Computed properties of Hg2Mn2S3Te (Pm)

Hg2Mn2S3Te was built from Pb2Cd2S3Te (Pm; itself made from CdS by substitution) by replacing Cd by Mn, then replacing Pb by Hg.

r2SCAN: meta-GGA DFT (our DFT code), gave the structure
HSE06: hybrid DFT (our DFT code), relaxed for itself

Computing times, on virtual CPUs of a shared AMD EPYC server
Method | k-points | One run
r2SCAN (our DFT code) | 6×9×5 | 2.4 min on 2 CPUs
r2SCAN (VASP) | 6×9×5 | not given
r2SCAN (our DFT code, second run) | 6×9×5 | 3 min on 4 CPUs
HSE06 (our DFT code) | 6×9×5 | 2.2 min on 16 CPUs
HSEsol (our DFT code) | 3×4×2 | 1.7 min on 2 CPUs
PBEsol+DMFT (w2dynamics) | 8×6×4 | not given
One run is the wall time to compute the 8-atom cell from scratch, at fixed geometry with those k-points, plus any analysis of its bands, orbitals and charges, which differs between methods. Semilocal runs correct the energies, forces and stresses of HSEsol (our DFT code) for a coarse k-mesh, and a single run's time leaves them out. DMFT's k-points and times are for primitive cells, which can have fewer atoms, and one run covers its bands and all the iterations of its loop.

Spin-orbit coupling is left out of the properties listed below, though the crystal holds Hg and Te. The formation energy's elemental references include antiferromagnetic fcc Mn and the S8 molecule. Bulk Hg2Mn2S3Te was computed with one antiparallel order, which can lower its symmetry. At its relaxed geometry under PBEsol, the parallel order ends about 160 meV per magnetic atom higher, and no other order was tried. That test may not hold for r2SCAN, which finds much larger moments.

data_Hg2Mn2S3Te
_symmetry_space_group_name_H-M 'Pm'
_symmetry_Int_Tables_number 6
_cell_length_a 6.359
_cell_length_b 4.002
_cell_length_c 7.82
_cell_angle_alpha 90
_cell_angle_beta 91.56
_cell_angle_gamma 90
loop_
_atom_site_label
_atom_site_fract_x
_atom_site_fract_y
_atom_site_fract_z
S1 0.6769 0.5 0.8798
S2 0.1141 0 0.1275
S3 0.6363 0.5 0.3542
Mn1 0.4721 0.5 0.6272
Mn2 0.8898 0 0.8779
Te1 0.1716 0 0.6195
Hg1 0.505 0 0.173
Hg2 0.0422 0.5 0.3409

Method | Band gap (eV) | Formation energy (eV/atom) | Volume per atom (Å³)
r2SCAN | 0.13 | −0.472 | 24.87
HSE06 | 0.68 | −0.511 | 26.27

LDA in our DFT code disagrees on the formation energy, giving −0.169 eV/atom. PBEsol in the program GPAW disagrees on the formation energy, giving −0.178 eV/atom. Dynamical mean-field theory (PBEsol+DMFT in w2dynamics; U = 6 eV and J = 0.76 eV on Mn d; a static U of 3 eV on S p and 2 eV on Te p) describes the paramagnet at 600 K. Such results depend on U and J, and a gap is typically 0.6 eV off. The paramagnet is an insulator, whose states are 12% Mn d just below the gap and 8% just above. It has a gap of about 0.3 eV and unscreened d moments of up to 4.7 μB.

At 0 K, the machine-learned potential MACE-MPA-0 finds it unstable, with imaginary vibration at the zone centre (down to 32i cm⁻¹).